Relaxed structures: NiSi2

In strained NiSi2, one Si atom in 16 was replaced by Zn, As or In. All runs used one cell of 24 atoms, in which the atoms and the lattice normal to the strained plane relaxed.

NiSi2 (Immm), under +2% of biaxial strain in the (110) plane, relaxed in PBEsol (VASP):
{"group": "Immm", "cell": {"a": 3.749, "b": 3.887, "c": 5.497}, "sites": [["Ni", "2a", 0, 0, 0], ["Si", "4j", 0, 0.5, 0.2457]]}

Zn substituting for Si in NiSi2 (Immm), under +2% of biaxial strain in the (110) plane, 1 in 16, relaxed in PBEsol (VASP):
24
Lattice="0 0 7.4887 -3.8871 -5.4972 3.7444 3.8871 -5.4972 3.7444" pbc="T T T"
Si 0 -1.399 1.872
Si -1.922 -4.147 3.766
Si 1.922 -4.147 3.766
Si 0 -6.858 5.617
Zn 0 -4.087 5.617
Si 0 -1.435 5.617
Si -1.938 -6.846 7.494
Si 1.938 -6.846 7.494
Ni 0 -5.538 7.546
Si -1.922 -4.147 7.467
Si 1.922 -4.147 7.467
Si 0 -9.593 9.361
Ni -1.885 -8.212 9.361
Ni 1.885 -8.212 9.361
Si 0 -6.907 9.361
Si 0 -4.102 9.361
Ni 0 -10.992 11.239
Si -1.938 -6.846 11.228
Si 1.938 -6.846 11.228
Ni 0 -5.538 11.176
Si 0 -9.594 13.105
Ni -1.936 -8.248 13.105
Ni 1.936 -8.248 13.105
Ni 0 -10.992 14.971

As substituting for Si in NiSi2 (Immm), under +2% of biaxial strain in the (110) plane, 1 in 16, relaxed in PBEsol (VASP):
24
Lattice="0 0 7.5746 -3.8871 -5.4972 3.7873 3.8871 -5.4972 3.7873" pbc="T T T"
Si 0 -1.392 1.894
Si -1.978 -4.139 3.764
Si 1.978 -4.139 3.764
Ni 0 -0.003 3.79
Si 0 -6.925 5.681
As 0 -4.096 5.681
Si 0 -1.351 5.681
Si -1.939 -6.855 7.574
Si 1.939 -6.855 7.574
Ni 0 -5.527 7.611
Si -1.978 -4.139 7.598
Si 1.978 -4.139 7.598
Ni 0 -0.003 7.572
Si 0 -9.608 9.468
Ni -1.889 -8.213 9.468
Ni 1.889 -8.213 9.468
Si 0 -6.881 9.468
Si 0 -4.114 9.468
Ni -1.946 -2.752 9.468
Ni 1.946 -2.752 9.468
Ni 0 -5.527 11.325
Si -1.939 -6.855 11.363
Si 1.939 -6.855 11.363
Si 0 -9.606 13.256

In substituting for Si in NiSi2 (Immm), under +2% of biaxial strain in the (110) plane, 1 in 16, relaxed in PBEsol (VASP):
24
Lattice="0 0 7.6162 -3.8871 -5.4972 3.8081 3.8871 -5.4972 3.8081" pbc="T T T"
Si 0 -1.384 1.904
Si -1.97 -4.135 3.784
Si 1.97 -4.135 3.784
Ni 0 0 3.811
Ni -1.942 -8.242 5.712
Ni 1.942 -8.242 5.712
Si 0 -6.906 5.712
In 0 -4.104 5.712
Si 0 -1.353 5.712
Si -1.937 -6.859 7.622
Si 1.937 -6.859 7.622
Si -1.97 -4.135 7.64
Si 1.97 -4.135 7.64
Ni 0 0 7.613
Ni 0 -5.562 7.705
Si 0 -9.608 9.52
Ni -1.851 -8.191 9.52
Ni 1.851 -8.191 9.52
Si 0 -6.894 9.52
Si 0 -4.115 9.52
Ni 0 -5.562 11.336
Si -1.937 -6.859 11.419
Si 1.937 -6.859 11.419
Si 0 -9.605 13.328
